Relaxed structures: Ag2BrCl3

In Ag2BrCl3, a fraction x of the Cl atoms was replaced by I. Every composition used one cell of 12 atoms with 6 of these sites, and the atoms and the lattice relaxed.

Ag2BrCl3 (Pm), relaxed in HSE06+D3(BJ):
{"group": "Pm", "cell": {"a": 6.504, "b": 3.589, "c": 6.746, "beta": 112.75}, "sites": [["Ag", "1a", 0.0021, 0, 0.0019], ["Ag", "1b", 0.4919, 0.5, 0.5008], ["Br", "1a", 0.7667, 0, 0.491], ["Cl", "1a", 0.2369, 0, 0.5033], ["Cl", "1b", 0.2621, 0.5, 0.0033], ["Cl", "1b", 0.7408, 0.5, 0.9982]]}

Ag2BrICl2 (P1), relaxed in rVV10:
12
Lattice="-3.7654 0.0345 -6.3504 -0.0795 7.6654 0.0055 6.9499 -3.9032 -0.0082" pbc="T T T"
Ag 3.06 3.825 -6.263
Cl -2.198 5.754 -6.27
I 0.13 -0.017 -3.251
Br 3.188 3.77 -3.18
Ag -1.986 5.731 -3.246
Ag 5.067 -1.973 -3.057
Br 3.113 -0.126 -3.128
Cl -0.263 3.882 -3.109
Cl 5.217 -1.938 -0.069
Cl 5.088 1.818 -0.059
Ag -0.087 3.852 -0.082
I 2.012 2 -0.032

Ag4Br2I3Cl3 (Cm), relaxed in rVV10:
{"group": "Cm", "cell": {"a": 14.28, "b": 7.682, "c": 7.496, "beta": 121.66}, "sites": [["Ag", "2a", 0.2522, 0, 0.4852], ["Ag", "2a", 0.2576, 0.5, 0.5257], ["Ag", "4b", 0.2565, 0.2495, 0.0051], ["Br", "4b", 0.384, 0.2538, 0.5098], ["Cl", "2a", 0.1405, 0, 0.0153], ["Cl", "2a", 0.3713, 0.5, 0.9944], ["Cl", "2a", 0.3766, 0, 0.9938], ["I", "2a", 0.1076, 0.5, 0.9916], ["I", "4b", 0.1076, 0.2442, 0.4836]]}

Ag4Br2I5Cl (Cm), relaxed in rVV10:
{"group": "Cm", "cell": {"a": 14.435, "b": 7.997, "c": 7.693, "beta": 120.59}, "sites": [["Ag", "2a", 0.2554, 0.5, 0.4928], ["Ag", "2a", 0.2572, 0, 0.5147], ["Ag", "4b", 0.2551, 0.2425, 0.0053], ["Br", "4b", 0.3805, 0.2441, 0.4986], ["Cl", "2a", 0.3677, 0, 0.9949], ["I", "2a", 0.1069, 0, 0.9904], ["I", "2a", 0.1214, 0.5, 0.9998], ["I", "2a", 0.3904, 0.5, 0.0061], ["I", "4b", 0.1159, 0.2514, 0.4983]]}

Ag2BrI3 (Pm), relaxed in r2SCAN+D3(BJ):
{"group": "Pm", "cell": {"a": 7.373, "b": 3.934, "c": 7.593, "beta": 117.69}, "sites": [["Ag", "1a", 0.9966, 0, 0.9907], ["Ag", "1b", 0.5086, 0.5, 0.5015], ["Br", "1a", 0.7537, 0, 0.5076], ["I", "1a", 0.24, 0, 0.5002], ["I", "1b", 0.2616, 0.5, 0.9944], ["I", "1b", 0.7399, 0.5, 0.0042]]}

Ag2BrI3 (Pm), relaxed in rVV10:
{"group": "Pm", "cell": {"a": 7.34, "b": 4.046, "c": 7.497, "beta": 117.0}, "sites": [["Ag", "1a", 0.9975, 0, 0.9926], ["Ag", "1b", 0.5083, 0.5, 0.5001], ["Br", "1a", 0.7574, 0, 0.5035], ["I", "1a", 0.2358, 0, 0.5031], ["I", "1b", 0.2642, 0.5, 0.9926], ["I", "1b", 0.7374, 0.5, 0.0066]]}

Ag2BrI3 (Pm), relaxed in HSE06+D3(BJ) (doubtful: it relaxed to a cell whose proportions differ from the given one's by over 8%):
{"group": "Pm", "cell": {"a": 6.933, "b": 4.056, "c": 7.267, "beta": 116.7}, "sites": [["Ag", "1a", 0.9978, 0, 0.995], ["Ag", "1b", 0.5093, 0.5, 0.4997], ["Br", "1a", 0.7602, 0, 0.502], ["I", "1a", 0.2337, 0, 0.5032], ["I", "1b", 0.2657, 0.5, 0.9918], ["I", "1b", 0.7339, 0.5, 0.0068]]}
